Crystal record: In4B2P3Sb3 (P3m1)

In4B2P3Sb3 was derived from In4Al2P3Sb3 (P3m1; itself made from InSb by substitution) by replacing Al by B.

We optimised the atoms and lattice with plane-wave PBEsol in VASP, keeping the symmetry. For comparison we relaxed it with the machine-learned potential PET-OMAD-S.

Computing times, on virtual CPUs of a shared server
Method | k-points | One run
PBEsol (VASP) | 7×7×1 | 2.4 min on 1 CPU
r2SCAN+rVV10 (VASP) | 7×7×1 | 32 min on 1 CPU
HSE06 (VASP) | 4×4×1 | 24 min on 2 CPUs
PET-OMAD-S | n/a | under 1 s on 1 CPU
One run is the wall time to compute the 12-atom cell from scratch, at fixed geometry with those k-points, plus any analysis of its bands, orbitals and charges, which differs between methods.

The formation energy's elemental references include orthorhombic P.

data_In4B2P3Sb3
_symmetry_space_group_name_H-M 'P3m1'
_symmetry_Int_Tables_number 156
_cell_length_a 4.056
_cell_length_b 4.056
_cell_length_c 20.383
_cell_angle_alpha 90
_cell_angle_beta 90
_cell_angle_gamma 120
loop_
_atom_site_label
_atom_site_fract_x
_atom_site_fract_y
_atom_site_fract_z
B1 0 0 0.5218
B2 0.6667 0.3333 0.6676
P1 0.6667 0.3333 0.3047
P2 0.6667 0.3333 0.7638
P3 0.3333 0.6667 0.9337
In1 0 0 0.9786
In2 0.6667 0.3333 0.1818
In3 0.3333 0.6667 0.3505
In4 0.3333 0.6667 0.8093
Sb1 0 0 0.1157
Sb2 0.3333 0.6667 0.489
Sb3 0 0 0.6334

At 0 K, PET-OMAD-S finds a vibration that is very soft or unstable. In PBEsol it is unstable against its elements.

Method | Formation energy (eV/atom) | Volume per atom (Å³) | Bulk modulus (GPa)
PBEsol | 0.131 | 24.20 | n/a
PET-OMAD-S | 0.115 | 24.05 | 65

It has no band gap in PBEsol.